Relaxed structures: V3Sn

The amount of Ti in V3Sn was varied, by putting it in place of one Sn atom in cells of 32 and 16 atoms. In each cell the atoms and the lattice relaxed.

V3Sn (Pm-3n), relaxed in vdW-DF3-opt2 (Quantum ESPRESSO):
{"group": "Pm-3n", "cell": {"a": 4.926}, "sites": [["Sn", "2a", 0, 0, 0], ["V", "6c", 0, 0.5, 0.25]]}

V3Sn (Pm-3n), relaxed in SCAN (VASP):
{"group": "Pm-3n", "cell": {"a": 4.922}, "sites": [["Sn", "2a", 0, 0, 0], ["V", "6c", 0, 0.5, 0.25]]}

Ti substituting for Sn in V3Sn (Pm-3n), 12.5% Ti, relaxed in r2SCAN (our DFT code):
{"group": "Im-3", "cell": {"a": 9.847}, "sites": [["Sn", "6b", 0, 0, 0.5], ["Sn", "8c", 0.25, 0.25, 0.25], ["Ti", "2a", 0, 0, 0], ["V", "24g", 0, 0.2446, 0.1229], ["V", "24g", 0, 0.2491, 0.3762]]}

Ti substituting for Sn in V3Sn (Pm-3n), 12.5% Ti, relaxed in PBEsol (our DFT code):
{"group": "Im-3", "cell": {"a": 9.775}, "sites": [["Sn", "6b", 0, 0, 0.5], ["Sn", "8c", 0.25, 0.25, 0.25], ["Ti", "2a", 0, 0, 0], ["V", "24g", 0, 0.2443, 0.1224], ["V", "24g", 0, 0.2491, 0.3771]]}

Ti substituting for Sn in V3Sn (Pm-3n), 12.5% Ti, relaxed in vdW-DF3-opt2 (Quantum ESPRESSO):
{"group": "Im-3", "cell": {"a": 9.826}, "sites": [["Sn", "6b", 0, 0, 0.5], ["Sn", "8c", 0.25, 0.25, 0.25], ["Ti", "2a", 0, 0, 0], ["V", "24g", 0, 0.2439, 0.1223], ["V", "24g", 0, 0.2491, 0.377]]}

Ti substituting for Sn in V3Sn (Pm-3n), 12.5% Ti, relaxed in HSE06 (our DFT code):
{"group": "Im-3", "cell": {"a": 9.796}, "sites": [["Sn", "6b", 0, 0, 0.5], ["Sn", "8c", 0.25, 0.25, 0.25], ["Ti", "2a", 0, 0, 0], ["V", "24g", 0, 0.2445, 0.1235], ["V", "24g", 0, 0.2492, 0.3755]]}

Ti substituting for Sn in V3Sn (Pm-3n), 12.5% Ti, relaxed in HISS (our DFT code):
{"group": "Im-3", "cell": {"a": 9.761}, "sites": [["Sn", "6b", 0, 0, 0.5], ["Sn", "8c", 0.25, 0.25, 0.25], ["Ti", "2a", 0, 0, 0], ["V", "24g", 0, 0.2453, 0.1236], ["V", "24g", 0, 0.2495, 0.3748]]}

Ti substituting for Sn in V3Sn (Pm-3n), 12.5% Ti, relaxed in LDA (CP2K):
{"group": "Im-3", "cell": {"a": 9.682}, "sites": [["Sn", "6b", 0, 0, 0.5], ["Sn", "8c", 0.25, 0.25, 0.25], ["Ti", "2a", 0, 0, 0], ["V", "24g", 0, 0.2443, 0.1216], ["V", "24g", 0, 0.2492, 0.3777]]}

Ti substituting for Sn in V3Sn (Pm-3n), 25% Ti, relaxed in r2SCAN (our DFT code):
{"group": "Fm-3", "cell": {"a": 9.829}, "sites": [["Sn", "4b", 0, 0, 0.5], ["Sn", "8c", 0.25, 0.25, 0.25], ["Ti", "4a", 0, 0, 0], ["V", "48h", 0, 0.2442, 0.1213]]}

Ti substituting for Sn in V3Sn (Pm-3n), 25% Ti, relaxed in PBEsol (our DFT code):
{"group": "Fm-3", "cell": {"a": 9.756}, "sites": [["Sn", "4b", 0, 0, 0.5], ["Sn", "8c", 0.25, 0.25, 0.25], ["Ti", "4a", 0, 0, 0], ["V", "48h", 0, 0.2439, 0.1209]]}

Ti substituting for Sn in V3Sn (Pm-3n), 25% Ti, relaxed in LDA (GPAW):
{"group": "Fm-3", "cell": {"a": 9.661}, "sites": [["Sn", "4b", 0, 0, 0.5], ["Sn", "8c", 0.25, 0.25, 0.25], ["Ti", "4a", 0, 0, 0], ["V", "48h", 0, 0.2441, 0.1207]]}

Ti substituting for Sn in V3Sn (Pm-3n), 25% Ti, relaxed in vdW-DF3-opt2 (Quantum ESPRESSO):
{"group": "Fm-3", "cell": {"a": 9.807}, "sites": [["Sn", "4b", 0, 0, 0.5], ["Sn", "8c", 0.25, 0.25, 0.25], ["Ti", "4a", 0, 0, 0], ["V", "48h", 0, 0.2432, 0.1207]]}

Ti substituting for Sn in V3Sn (Pm-3n), 25% Ti, relaxed in SCAN (VASP):
{"group": "Fm-3", "cell": {"a": 9.797}, "sites": [["Sn", "4b", 0, 0, 0.5], ["Sn", "8c", 0.25, 0.25, 0.25], ["Ti", "4a", 0, 0, 0], ["V", "48h", 0, 0.2453, 0.1227]]}

Ti substituting for Sn in V3Sn (Pm-3n), 25% Ti, relaxed in HSE06 (our DFT code):
{"group": "Fm-3", "cell": {"a": 9.78}, "sites": [["Sn", "4b", 0, 0, 0.5], ["Sn", "8c", 0.25, 0.25, 0.25], ["Ti", "4a", 0, 0, 0], ["V", "48h", 0, 0.2442, 0.1212]]}

Ti substituting for Sn in V3Sn (Pm-3n), 25% Ti, relaxed in HISS (our DFT code):
{"group": "Fm-3", "cell": {"a": 9.737}, "sites": [["Sn", "4b", 0, 0, 0.5], ["Sn", "8c", 0.25, 0.25, 0.25], ["Ti", "4a", 0, 0, 0], ["V", "48h", 0, 0.2461, 0.1223]]}
